Computed properties of Ba4HfZrPb2O12 (P4/mmm)

Ba4HfZrPb2O12 was built from Ba2HfTiO6 (Pmm2; itself made from BaTiO3 by substitution) by replacing 50% of the Hf by Zr in an ordered pattern, then replacing Ti by Pb.

The geometry is from PBE (420 eV cutoff) under symmetry constraints. Single-point runs followed with r2SCAN. Values from the machine-learned potential SevenNet-0 follow a separate relaxation.

Computing times, on virtual CPUs of a shared Intel Xeon (Granite Rapids) server
Method | k-points | One run
PBE | 6×6×4 | 86 s on 1 CPU
r2SCAN | 6×6×4 | 2.4 min on 1 CPU
SevenNet-0 | n/a | under 1 s on 1 CPU
One run is the wall time to compute the 20-atom cell from scratch, at fixed geometry with those k-points, plus any analysis of its bands, orbitals and charges, which differs between methods.

A machine-learned potential finds that this structure, once disturbed, distorts and gains at least 12 meV per atom. Spin-orbit coupling is left out of the properties listed below, though the crystal holds Pb.

Property | PBE | SevenNet-0 | r2SCAN
Band gap (eV) | 0.29 | n/a | 0.63
Formation energy (eV/atom) | −2.474 | −2.534 | n/a
Volume per atom (Å³) | 15.61 | 15.74 | n/a
Harmonic-mean electron mass (m_e) | n/a | n/a | 0.200

The PBE gap is so narrow that the bands may be crossed or inverted.

At 0 K, SevenNet-0 finds it unstable, with imaginary vibration at the zone centre (down to 115i cm⁻¹).

Tetragonal, P4/mmm (No. 123), with a = 6.050 Å, c = 8.528 Å
O 4j (0.249, 0.249, 0), 2h (1/2, 1/2, 0.243), 2g (0, 0, 0.243), 4k (0.250, 0.250, 1/2)
Pb 1d (1/2, 1/2, 1/2), 1b (0, 0, 1/2)
Ba 4i (0, 1/2, 0.247)
Zr 1c (1/2, 1/2, 0)
Hf 1a (0, 0, 0)

Hf has 6 O at 2.07 to 2.13 Å; Zr has 6 O at 2.07 to 2.15 Å; Pb has 6 O at 2.14 to 2.20 Å.